Relaxed structures: Pd13B2

In Pd13B2, one Pd atom in 26 (site 6 of 7) was replaced by Li, Cd or Pt. All runs used one cell of 30 atoms, in which the atoms and the lattice relaxed.

Pd13B2 (P-1), relaxed in r2SCAN:
{"group": "P-1", "cell": {"a": 4.899, "b": 6.302, "c": 7.593, "alpha": 65.58, "beta": 88.73, "gamma": 82.64}, "sites": [["B", "2i", 0.2006, 0.8369, 0.2859], ["Pd", "1a", 0, 0, 0], ["Pd", "2i", 0.0694, 0.5315, 0.307], ["Pd", "2i", 0.1643, 0.0717, 0.6142], ["Pd", "2i", 0.2315, 0.6108, 0.9256], ["Pd", "2i", 0.3088, 0.1643, 0.2257], ["Pd", "2i", 0.3927, 0.6854, 0.5502], ["Pd", "2i", 0.4581, 0.2345, 0.8492]]}

Pd13B2 (P-1), relaxed in PBEsol:
{"group": "P-1", "cell": {"a": 4.858, "b": 6.253, "c": 7.523, "alpha": 65.56, "beta": 88.77, "gamma": 82.59}, "sites": [["B", "2i", 0.1998, 0.837, 0.2855], ["Pd", "1a", 0, 0, 0], ["Pd", "2i", 0.0685, 0.5302, 0.3075], ["Pd", "2i", 0.1664, 0.0711, 0.6133], ["Pd", "2i", 0.2313, 0.6115, 0.926], ["Pd", "2i", 0.3091, 0.1651, 0.2256], ["Pd", "2i", 0.3939, 0.6841, 0.5512], ["Pd", "2i", 0.4562, 0.2344, 0.8498]]}

Pd13B2 (P-1), relaxed in HSE06:
{"group": "P-1", "cell": {"a": 4.907, "b": 6.313, "c": 7.583, "alpha": 65.48, "beta": 89.01, "gamma": 82.7}, "sites": [["B", "2i", 0.2012, 0.8362, 0.2862], ["Pd", "1a", 0, 0, 0], ["Pd", "2i", 0.0706, 0.5335, 0.3069], ["Pd", "2i", 0.1605, 0.0725, 0.6154], ["Pd", "2i", 0.2321, 0.6101, 0.9252], ["Pd", "2i", 0.3079, 0.1619, 0.2264], ["Pd", "2i", 0.3921, 0.6866, 0.549], ["Pd", "2i", 0.4614, 0.2334, 0.8481]]}

Li substituting for Pd (site 6 of 7) in Pd13B2 (P-1), 1 in 26, relaxed in r2SCAN:
30
Lattice="-4.0878 6.2229 -0.0128 -0.619 -3.0862 6.9261 5.6956 6.2235 0.0085" pbc="T T T"
Pd 5.691 6.219 0.019
Pd -0.807 2.66 0.502
Pd 0.006 8.884 0.518
Pd -1.596 5.252 1.036
Pd 3.288 5.241 1.101
Pd 1.693 1.738 1.571
Pd 2.487 7.929 1.582
B 1.626 6.104 1.821
B -3.191 6.112 1.977
Pd 1.617 10.493 2.141
Pd 0.832 4.283 2.153
Pd -0.811 0.76 2.684
Pd 0.058 6.983 2.699
Pd -1.607 3.367 3.073
Pd 3.301 3.374 3.14
Pd -2.307 6 3.797
Li 2.633 5.924 3.908
Pd 0.974 2.378 4.257
Pd 1.785 8.563 4.26
Pd -0.637 -1.12 4.801
Pd 0.193 5.1 4.79
B -0.75 3.27 4.871
B 4.184 3.267 4.957
Pd -1.511 1.403 5.35
Pd -0.687 7.629 5.371
Pd -2.305 4.125 5.864
Pd 2.593 4.132 5.89
Pd 0.995 0.488 6.416
Pd 1.807 6.701 6.415
Pd 0.169 3.146 6.874

Li substituting for Pd (site 6 of 7) in Pd13B2 (P-1), 1 in 26, relaxed in PBEsol:
30
Lattice="-4.0475 6.172 -0.0149 -0.6154 -3.065 6.8629 5.6496 6.1792 0.0065" pbc="T T T"
Pd 5.644 6.173 0.016
Pd -0.798 2.632 0.495
Pd 0.011 8.81 0.504
Pd -1.57 5.205 1.022
Pd 3.27 5.2 1.076
Pd 1.679 1.73 1.555
Pd 2.472 7.877 1.56
B 1.625 6.059 1.826
B -3.166 6.062 1.954
Pd 0.822 4.244 2.127
Pd 1.606 10.404 2.122
Pd -0.817 0.757 2.665
Pd 0.044 6.937 2.666
Pd -1.589 3.342 3.047
Pd 3.269 3.357 3.102
Pd -2.279 5.942 3.765
Li 2.619 5.882 3.876
Pd 0.977 2.35 4.208
Pd 1.785 8.484 4.208
Pd 0.203 5.067 4.735
Pd -0.628 -1.108 4.753
B -0.729 3.244 4.843
B 4.156 3.242 4.91
Pd -1.497 1.385 5.304
Pd -0.679 7.563 5.314
Pd -2.294 4.091 5.814
Pd 2.564 4.102 5.836
Pd 0.984 0.487 6.357
Pd 1.793 6.654 6.357
Pd 0.173 3.12 6.812

Li substituting for Pd (site 6 of 7) in Pd13B2 (P-1), 1 in 26, relaxed in HSE06:
30
Lattice="-4.093 6.2339 -0.0078 -0.627 -3.0908 6.9225 5.6988 6.2317 0.0017" pbc="T T T"
Pd 5.696 6.228 0.013
Pd -0.81 2.668 0.507
Pd -0.001 8.903 0.523
Pd -1.612 5.27 1.043
Pd 3.273 5.259 1.104
Pd 1.682 1.73 1.573
Pd 2.478 7.93 1.584
B 1.614 6.115 1.799
B -3.194 6.12 1.979
Pd 0.834 4.304 2.149
Pd 1.619 10.522 2.136
Pd -0.8 0.755 2.678
Pd 0.065 6.989 2.689
Pd -1.609 3.374 3.079
Pd 3.304 3.379 3.146
Pd -2.321 6.014 3.786
Li 2.63 5.932 3.913
Pd 0.953 2.39 4.259
Pd 1.768 8.585 4.263
Pd -0.647 -1.14 4.8
Pd 0.179 5.095 4.787
B -0.762 3.275 4.858
B 4.18 3.265 4.952
Pd -1.507 1.417 5.345
Pd -0.691 7.65 5.364
Pd -2.298 4.124 5.852
Pd 2.601 4.125 5.88
Pd 0.991 0.485 6.409
Pd 1.803 6.706 6.407
Pd 0.16 3.151 6.873

Cd substituting for Pd (site 6 of 7) in Pd13B2 (P-1), 1 in 26, relaxed in r2SCAN:
30
Lattice="-4.1012 6.2429 -0.0211 -0.61 -3.0978 6.9731 5.7193 6.2468 0.018" pbc="T T T"
Pd -4.095 6.24 0
Pd -0.8 2.668 0.514
Pd 0.009 8.909 0.532
Pd -1.59 5.274 1.035
Pd 3.302 5.248 1.11
Pd 1.714 1.738 1.582
Pd 2.492 7.949 1.608
B 1.586 6.116 1.733
B -3.177 6.124 1.981
Pd 0.839 4.281 2.157
Pd 1.627 10.542 2.156
Pd -0.769 0.797 2.69
Pd 0.058 6.991 2.712
Pd -1.621 3.401 3.066
Pd 3.343 3.349 3.184
Pd -2.317 6.034 3.817
Cd 2.641 5.975 3.922
Pd 0.988 2.397 4.29
Pd 1.811 8.634 4.305
B -0.767 3.275 4.846
Pd 0.161 5.114 4.842
Pd -0.606 -1.147 4.861
B 4.206 3.261 5.03
Pd -1.477 1.422 5.408
Pd -0.677 7.65 5.418
Pd -2.292 4.144 5.899
Pd 2.619 4.116 5.978
Pd 1.018 0.489 6.465
Pd 1.822 6.726 6.503
Pd 0.164 3.161 6.884

Cd substituting for Pd (site 6 of 7) in Pd13B2 (P-1), 1 in 26, relaxed in PBEsol:
30
Lattice="-4.0539 6.1938 -0.022 -0.61 -3.0793 6.9066 5.6753 6.212 0.015" pbc="T T T"
Pd 0.006 -0.002 0.02
Pd -0.789 2.644 0.507
Pd 0.023 8.842 0.519
Pd -1.557 5.228 1.022
Pd 3.291 5.213 1.083
Pd 1.702 1.732 1.565
Pd 2.483 7.907 1.586
B 1.593 6.078 1.738
B -3.143 6.076 1.957
Pd 0.834 4.247 2.134
Pd 1.626 10.464 2.135
Pd -0.771 0.795 2.67
Pd 0.05 6.949 2.683
Pd -1.599 3.376 3.039
Pd 3.314 3.334 3.14
Pd -2.284 5.979 3.786
Cd 2.62 5.936 3.873
Pd 0.994 2.371 4.24
Pd 1.814 8.571 4.252
Pd -0.601 -1.134 4.81
B -0.744 3.247 4.82
Pd 0.168 5.081 4.79
B 4.173 3.247 4.98
Pd -1.466 1.402 5.357
Pd -0.664 7.592 5.359
Pd -2.279 4.113 5.849
Pd 2.586 4.096 5.92
Pd 1.006 0.488 6.404
Pd 1.81 6.687 6.44
Pd 0.167 3.135 6.82

Cd substituting for Pd (site 6 of 7) in Pd13B2 (P-1), 1 in 26, relaxed in HSE06:
30
Lattice="-4.1133 6.2487 -0.0163 -0.6151 -3.0976 6.9709 5.7227 6.2437 0.0129" pbc="T T T"
Pd -4.107 6.245 0.005
Pd -0.806 2.672 0.518
Pd -0.001 8.915 0.539
Pd -1.612 5.285 1.044
Pd 3.288 5.257 1.117
Pd 1.707 1.728 1.583
Pd 2.484 7.939 1.612
B 1.577 6.118 1.715
B -3.184 6.128 1.984
Pd 0.84 4.297 2.155
Pd 1.625 10.557 2.154
Pd -0.759 0.79 2.686
Pd 0.065 6.986 2.704
Pd -1.625 3.401 3.077
Pd 3.347 3.344 3.193
Pd -2.334 6.043 3.807
Cd 2.635 5.976 3.918
Pd 0.965 2.408 4.293
Pd 1.789 8.642 4.31
B -0.781 3.279 4.839
Pd 0.146 5.105 4.842
Pd -0.618 -1.16 4.861
B 4.203 3.256 5.028
Pd -1.48 1.434 5.401
Pd -0.685 7.662 5.414
Pd -2.291 4.139 5.89
Pd 2.625 4.105 5.968
Pd 1.015 0.487 6.46
Pd 1.815 6.723 6.493
Pd 0.156 3.162 6.888

Pt substituting for Pd (site 6 of 7) in Pd13B2 (P-1), 1 in 26, relaxed in r2SCAN:
30
Lattice="-4.0925 6.2581 -0.0103 -0.6377 -3.1127 6.9088 5.7069 6.2617 -0.0127" pbc="T T T"
Pd 0.809 6.261 -0.008
Pd -0.804 2.669 0.513
Pd -0.006 8.929 0.499
Pd -1.601 5.266 1.031
Pd 3.297 5.27 1.024
Pd 2.491 8.007 1.534
Pd 1.678 1.738 1.556
B -3.194 6.136 1.963
B 1.71 6.147 1.986
Pd 0.819 4.295 2.106
Pd 1.632 10.554 2.089
Pd -0.007 7.035 2.648
Pd -0.805 0.763 2.659
Pd -1.588 3.39 3.102
Pd 3.304 3.401 3.102
Pd -2.334 6.017 3.788
Pt 2.575 6.03 3.806
Pd 0.967 2.376 4.233
Pd 1.783 8.64 4.216
Pd -0.656 -1.159 4.782
Pd 0.156 5.115 4.772
B 4.176 3.248 4.926
B -0.722 3.268 4.929
Pd -1.507 1.408 5.344
Pd -0.714 7.665 5.336
Pd 2.58 4.137 5.846
Pd -2.318 4.141 5.855
Pd 0.975 0.474 6.388
Pd 1.785 6.736 6.37
Pd -4.726 3.148 6.895

Pt substituting for Pd (site 6 of 7) in Pd13B2 (P-1), 1 in 26, relaxed in PBEsol:
30
Lattice="-4.0545 6.2085 -0.0084 -0.6378 -3.09 6.846 5.6628 6.2178 -0.0159" pbc="T T T"
Pd 0.805 6.214 -0.009
Pd -0.796 2.643 0.505
Pd 0 8.856 0.491
Pd -1.575 5.224 1.019
Pd 3.283 5.23 1.01
Pd 1.666 1.731 1.54
Pd 2.475 7.951 1.519
B -3.168 6.088 1.944
B 1.69 6.1 1.954
Pd 0.809 4.256 2.091
Pd 1.618 10.469 2.074
Pd -0.808 0.764 2.642
Pd -0.012 6.988 2.632
Pd -1.581 3.367 3.065
Pd 3.273 3.379 3.063
Pd -2.308 5.966 3.761
Pt 2.559 5.98 3.774
Pd 0.968 2.353 4.188
Pd 1.78 8.57 4.172
Pd -0.647 -1.143 4.736
Pd 0.159 5.082 4.725
B -0.715 3.243 4.883
B 4.143 3.229 4.88
Pd -1.498 1.391 5.297
Pd -0.706 7.602 5.288
Pd -2.309 4.11 5.806
Pd 2.548 4.109 5.797
Pd 0.964 0.477 6.333
Pd 1.77 6.692 6.315
Pd -4.688 3.121 6.835

Pt substituting for Pd (site 6 of 7) in Pd13B2 (P-1), 1 in 26, relaxed in HSE06:
30
Lattice="-4.1011 6.2694 0.0038 -0.654 -3.1126 6.8927 5.7131 6.2692 -0.022" pbc="T T T"
Pd 0.808 6.27 -0.009
Pd -0.809 2.68 0.519
Pd -0.011 8.948 0.506
Pd -1.621 5.286 1.043
Pd 3.285 5.286 1.027
Pd 2.484 8.006 1.538
Pd 1.672 1.728 1.556
B -3.202 6.145 1.973
B 1.708 6.153 1.978
Pd 0.823 4.315 2.105
Pd 1.634 10.583 2.087
Pd -0.794 0.756 2.649
Pd 0.004 7.036 2.641
Pd -1.597 3.394 3.109
Pd 3.304 3.4 3.097
Pd -2.352 6.035 3.782
Pt 2.564 6.045 3.788
Pd 0.939 2.392 4.232
Pd 1.752 8.665 4.217
Pd -0.678 -1.166 4.771
Pd 0.134 5.114 4.765
B -0.741 3.28 4.919
B 4.165 3.261 4.905
Pd -1.52 1.426 5.329
Pd -0.724 7.695 5.326
Pd -2.325 4.142 5.844
Pd 2.58 4.14 5.822
Pd 1.772 6.744 6.349
Pd 0.963 0.473 6.37
Pd -4.752 3.159 6.892
